Relaxed structures: Sr4Br3Cl5

Shear strain was applied to Sr4Br3Cl5 between [100] and [010]. The strain is the decrease of the right angle between them, in hundredths of a radian. Indices refer to the conventional cell of the ordered crystal (Pm). Only the atoms relaxed in the strained cells.

Sr4Br3Cl5 (Pm), relaxed in r2SCAN:
{"group": "Pm", "cell": {"a": 7.521, "b": 4.634, "c": 11.093, "beta": 90.33}, "sites": [["Br", "1a", 0.8833, 0, 0.8956], ["Br", "1b", 0.3807, 0.5, 0.6066], ["Br", "1b", 0.609, 0.5, 0.1184], ["Cl", "1a", 0.1261, 0, 0.3673], ["Cl", "1a", 0.3821, 0, 0.8612], ["Cl", "1a", 0.6125, 0, 0.3872], ["Cl", "1b", 0.1069, 0.5, 0.1166], ["Cl", "1b", 0.8824, 0.5, 0.6386], ["Sr", "1a", 0.6482, 0, 0.6611], ["Sr", "1a", 0.8636, 0, 0.1753], ["Sr", "1b", 0.1484, 0.5, 0.8418], ["Sr", "1b", 0.3567, 0.5, 0.3303]]}

Sr4Br3Cl5 (Pm), +1.8% shear strain between [100] and [010], relaxed in r2SCAN:
12
Lattice="-0.0667 -0.0006 11.0928 0.0418 4.6344 0 -7.5203 -0.0676 -0.0024" pbc="T T T"
Cl -6.693 3.402 1.291
Br -2.918 3.478 1.313
Sr -1.027 1.153 1.944
Sr -4.829 3.428 3.663
Cl -6.587 1.118 4.073
Cl -2.93 1.119 4.294
Br -4.666 3.451 6.727
Cl -0.895 3.443 7.084
Sr -2.679 1.13 7.332
Sr -6.429 3.414 9.336
Cl -4.693 1.094 9.551
Br -0.927 1.168 9.935

Sr4Br3Cl5 (Pm), +1.8% shear strain between [100] and [010], relaxed in PBEsol:
12
Lattice="-0.0695 -0.0006 10.9626 0.0412 4.5833 0 -7.4242 -0.0668 0.0001" pbc="T T T"
Cl -6.608 3.364 1.279
Br -2.874 3.44 1.286
Sr -1.01 1.141 1.929
Sr -4.76 3.391 3.612
Cl -6.493 1.106 4.029
Cl -2.895 1.106 4.242
Br -4.614 3.414 6.647
Cl -0.89 3.404 7.016
Sr -2.654 1.117 7.251
Sr -6.356 3.376 9.228
Cl -4.637 1.081 9.433
Br -0.923 1.155 9.826

Sr4Br3Cl5 (Pm), +3.6% shear strain between [100] and [010], relaxed in r2SCAN:
12
Lattice="-0.0667 -0.0013 11.0928 0.0836 4.6344 0 -7.5203 -0.1352 -0.0024" pbc="T T T"
Cl -6.66 3.328 1.29
Br -2.887 3.48 1.315
Sr -1.017 1.147 1.944
Sr -4.799 3.381 3.663
Cl -6.577 1.077 4.072
Cl -2.917 1.08 4.296
Br -4.636 3.426 6.726
Cl -0.862 3.41 7.083
Sr -2.668 1.1 7.332
Sr -6.398 3.352 9.335
Cl -4.682 1.03 9.551
Br -0.918 1.177 9.936

Sr4Br3Cl5 (Pm), +3.6% shear strain between [100] and [010], relaxed in PBEsol:
12
Lattice="-0.0695 -0.0013 10.9626 0.0825 4.5833 0 -7.4242 -0.1337 0.0001" pbc="T T T"
Cl -6.577 3.291 1.278
Br -2.844 3.443 1.288
Sr -1 1.135 1.929
Sr -4.73 3.344 3.612
Cl -6.484 1.067 4.029
Cl -2.883 1.065 4.243
Br -4.583 3.39 6.646
Cl -0.858 3.372 7.015
Sr -2.644 1.088 7.25
Sr -6.324 3.314 9.228
Cl -4.626 1.016 9.432
Br -0.914 1.165 9.826

Sr4Br3Cl5 (Pm), +5.4% shear strain between [100] and [010], relaxed in r2SCAN:
12
Lattice="-0.0667 -0.0019 11.0928 0.1253 4.6344 0 -7.5203 -0.2027 -0.0024" pbc="T T T"
Cl -6.628 3.255 1.288
Br -2.857 3.482 1.318
Sr -1.008 1.142 1.944
Sr -4.77 3.332 3.663
Cl -6.568 1.036 4.072
Cl -2.904 1.041 4.298
Br -4.605 3.402 6.725
Cl -0.829 3.378 7.083
Sr -2.657 1.072 7.332
Sr -6.366 3.29 9.335
Cl -4.67 0.965 9.55
Br -0.909 1.186 9.937

Sr4Br3Cl5 (Pm), +5.4% shear strain between [100] and [010], relaxed in PBEsol:
12
Lattice="-0.0695 -0.0019 10.9626 0.1237 4.5833 0 -7.4242 -0.2005 0.0001" pbc="T T T"
Cl -6.547 3.217 1.276
Br -2.816 3.445 1.291
Sr -0.992 1.13 1.929
Sr -4.703 3.296 3.612
Cl -6.476 1.027 4.028
Cl -2.872 1.025 4.245
Br -4.552 3.366 6.645
Cl -0.823 3.339 7.015
Sr -2.631 1.06 7.25
Sr -6.292 3.254 9.227
Cl -4.613 0.952 9.431
Br -0.904 1.175 9.827
